Trigonal AgNi7 from first principles

AgNi7 was built from AgCu7 (R-3m) by replacing Cu by Ni.

Structure relaxed by r2SCAN in the program VASP. Relaxed separately: PBEsol (VASP) and the machine-learned potential SevenNet-l3i5.

Computing times, on virtual CPUs of a shared Intel Xeon server
Method | k-points | One run
r2SCAN (VASP) | 16×16×16 | not given
PBEsol (VASP) | 16×16×16 | not given
SevenNet-l3i5 | n/a | under 1 s on 1 CPU
PBEsol+DMFT (w2dynamics) | 16×16×16 | 18 min on 16 CPUs
One run is the wall time to compute the 8-atom cell from scratch, at fixed geometry with those k-points, plus any analysis of its bands, orbitals and charges, which differs between methods. DMFT's k-points and times are for primitive cells, which can have fewer atoms, and one run covers its bands and all the iterations of its loop.

r2SCAN tends to overstate a metal's moments. The density of states is a broadened average over interpolated bands, and can be 20% or more from the value at the Fermi level itself. The spins were started parallel, and another order may lie lower.

Property | r2SCAN | PBEsol | SevenNet-l3i5
Formation energy (eV/atom) | 0.134 | 0.123 | 0.121
Spin moment per atom (μB) | 0.63 | 0.50 | n/a
Volume per atom (Å³) | 11.47 | 11.24 | 11.80
Bulk modulus (GPa) | n/a | n/a | 178
Density of states at E_F (states/eV per atom) | 1.20 | 1.59 | n/a

It has no band gap in r2SCAN, and the states at the Fermi level are mainly Ni d. Dynamical mean-field theory (PBEsol+DMFT in w2dynamics; U = 8.5 eV and J = 0.93 eV on Ni d) describes the paramagnet at 600 K. Such results depend on U and J. The paramagnet is a Fermi liquid. It has a mass enhancement of 2.5 and no large unscreened d moment.

At 0 K, SevenNet-l3i5 finds no imaginary vibration at the zone centre. In r2SCAN it is unstable against its elements.

The crystal is trigonal (R-3m). Its primitive cell in JSON:
{"lattice_angstrom": [[-2.5405, 0.0, 0.0], [1.2703, -2.2001, 0.0], [1.2703, 0.7334, 16.4188]], "species": ["Ni", "Ni", "Ni", "Ni", "Ni", "Ni", "Ni", "Ag"], "fractional": [[0.0, 0.0, 0.0], [0.239, 0.1195, 0.3586], [0.761, 0.8805, 0.6414], [0.5066, 0.2533, 0.7598], [0.4934, 0.7467, 0.2402], [0.7468, 0.3734, 0.1202], [0.2532, 0.6266, 0.8798], [0.0, 0.5, 0.5]]}